Relaxed structures: MnFeCr4S8

A uniaxial stress strained MnFeCr4S8 along [110]. Positive strain is tensile. The atoms and the rest of the lattice relaxed, so that the only stress is the imposed one.

MnFeCr4S8 (F-43m), -1% uniaxial strain along [110], spin-polarized, not the ground state, relaxed in PBEsol (GPAW):
{"group": "Imm2", "cell": {"a": 6.923, "b": 7.008, "c": 9.929}, "sites": [["Cr", "4c", 0.2482, 0, 0.1242], ["Cr", "4d", 0, 0.2486, 0.8757], ["Fe", "2b", 0, 0.5, 0.249], ["Mn", "2a", 0, 0, 0.5014], ["S", "4c", 0.2308, 0.5, 0.8637], ["S", "4c", 0.2351, 0, 0.8839], ["S", "4d", 0, 0.2354, 0.116], ["S", "4d", 0, 0.2696, 0.6362]]}

MnFeCr4S8 (F-43m), -2% uniaxial strain along [110], spin-polarized, not the ground state, relaxed in PBEsol (GPAW):
{"group": "Imm2", "cell": {"a": 6.853, "b": 7.03, "c": 9.964}, "sites": [["Cr", "4c", 0.248, 0, 0.1241], ["Cr", "4d", 0, 0.2488, 0.8757], ["Fe", "2b", 0, 0.5, 0.2476], ["Mn", "2a", 0, 0, 0.5032], ["S", "4c", 0.2321, 0.5, 0.863], ["S", "4c", 0.2361, 0, 0.8845], ["S", "4d", 0, 0.2363, 0.1151], ["S", "4d", 0, 0.269, 0.6371]]}

MnFeCr4S8 (F-43m), -3% uniaxial strain along [110], spin-polarized, not the ground state, relaxed in PBEsol (GPAW):
{"group": "Imm2", "cell": {"a": 6.783, "b": 7.049, "c": 9.995}, "sites": [["Cr", "4c", 0.2475, 0, 0.124], ["Cr", "4d", 0, 0.2489, 0.8757], ["Fe", "2b", 0, 0.5, 0.2466], ["Mn", "2a", 0, 0, 0.5049], ["S", "4c", 0.2335, 0.5, 0.8622], ["S", "4c", 0.2372, 0, 0.8852], ["S", "4d", 0, 0.2377, 0.1143], ["S", "4d", 0, 0.2683, 0.6378]]}

MnFeCr4S8 (F-43m), -3% uniaxial strain along [110], other dimensions held, spin-polarized, not the ground state, relaxed in PBEsol (GPAW):
{"group": "Imm2", "cell": {"a": 6.783, "b": 6.993, "c": 9.889}, "sites": [["Cr", "4c", 0.2466, 0, 0.1237], ["Cr", "4d", 0, 0.2484, 0.876], ["Fe", "2b", 0, 0.5, 0.2472], ["Mn", "2a", 0, 0, 0.5044], ["S", "4c", 0.2334, 0.5, 0.8633], ["S", "4c", 0.2375, 0, 0.8839], ["S", "4d", 0, 0.2382, 0.1157], ["S", "4d", 0, 0.2686, 0.6367]]}
